Relaxed structures: Ti5Te4

Biaxial strain was applied to Ti5Te4 in the (100) plane. Positive strain is tensile. The atoms and the rest of the lattice relaxed, so that the only stress is the imposed one.

Ti5Te4 (I4/m), -0.8% biaxial strain in the (100) plane, relaxed in r2SCAN (VASP):
{"group": "C2/m", "cell": {"a": 14.41, "b": 3.727, "c": 10.115, "beta": 134.42}, "sites": [["Te", "4i", 0.0594, 0, 0.3401], ["Te", "4i", 0.2237, 0.5, 0.7836], ["Ti", "2a", 0, 0, 0], ["Ti", "4i", 0.1189, 0.5, 0.9328], ["Ti", "4i", 0.1873, 0.5, 0.3117]]}

Ti5Te4 (I4/m), -0.8% biaxial strain in the (100) plane, relaxed in PBEsol (VASP):
{"group": "C2/m", "cell": {"a": 14.251, "b": 3.627, "c": 10.0, "beta": 134.54}, "sites": [["Te", "4i", 0.056, 0, 0.7719], ["Te", "4i", 0.2203, 0.5, 0.6642], ["Ti", "2a", 0, 0, 0], ["Ti", "4i", 0.1239, 0.5, 0.3121], ["Ti", "4i", 0.1875, 0.5, 0.0602]]}

Ti5Te4 (I4/m), +0.8% biaxial strain in the (100) plane, relaxed in r2SCAN (VASP):
{"group": "C2/m", "cell": {"a": 14.391, "b": 3.787, "c": 10.107, "beta": 134.42}, "sites": [["Te", "4i", 0.0602, 0, 0.3399], ["Te", "4i", 0.2245, 0.5, 0.7852], ["Ti", "2a", 0, 0, 0], ["Ti", "4i", 0.1175, 0.5, 0.9326], ["Ti", "4i", 0.1864, 0.5, 0.3094]]}

Ti5Te4 (I4/m), +0.8% biaxial strain in the (100) plane, relaxed in PBEsol (VASP):
{"group": "C2/m", "cell": {"a": 14.257, "b": 3.686, "c": 10.003, "beta": 134.55}, "sites": [["Te", "4i", 0.0566, 0, 0.7738], ["Te", "4i", 0.2215, 0.5, 0.6648], ["Ti", "2a", 0, 0, 0], ["Ti", "4i", 0.1228, 0.5, 0.3101], ["Ti", "4i", 0.1868, 0.5, 0.0605]]}

Ti5Te4 (I4/m), +1.6% biaxial strain in the (100) plane, relaxed in r2SCAN (VASP):
{"group": "C2/m", "cell": {"a": 14.354, "b": 3.817, "c": 10.021, "beta": 133.81}, "sites": [["Te", "4i", 0.0607, 0, 0.3419], ["Te", "4i", 0.2269, 0.5, 0.7887], ["Ti", "2a", 0, 0, 0], ["Ti", "4i", 0.1134, 0.5, 0.9301], ["Ti", "4i", 0.1871, 0.5, 0.312]]}

Ti5Te4 (I4/m), +1.6% biaxial strain in the (100) plane, relaxed in PBEsol (VASP):
{"group": "C2/m", "cell": {"a": 14.259, "b": 3.715, "c": 9.926, "beta": 134.09}, "sites": [["Te", "4i", 0.057, 0, 0.3413], ["Te", "4i", 0.2241, 0.5, 0.7814], ["Ti", "2a", 0, 0, 0], ["Ti", "4i", 0.1201, 0.5, 0.9333], ["Ti", "4i", 0.1864, 0.5, 0.3139]]}

Ti5Te4 (I4/m), +1.6% biaxial strain in the (100) plane, other dimensions held, relaxed in r2SCAN (VASP):
{"group": "C2/m", "cell": {"a": 14.536, "b": 3.817, "c": 10.196, "beta": 134.55}, "sites": [["Te", "4i", 0.0623, 0, 0.7847], ["Te", "4i", 0.2262, 0.5, 0.6637], ["Ti", "2a", 0, 0, 0], ["Ti", "4i", 0.1153, 0.5, 0.2998], ["Ti", "4i", 0.1857, 0.5, 0.0651]]}

Ti5Te4 (I4/m), +1.6% biaxial strain in the (100) plane, other dimensions held, relaxed in PBEsol (VASP):
{"group": "C2/m", "cell": {"a": 14.37, "b": 3.715, "c": 10.08, "beta": 134.55}, "sites": [["Te", "4i", 0.0581, 0, 0.7773], ["Te", "4i", 0.2233, 0.5, 0.6651], ["Ti", "2a", 0, 0, 0], ["Ti", "4i", 0.1212, 0.5, 0.308], ["Ti", "4i", 0.1867, 0.5, 0.0618]]}
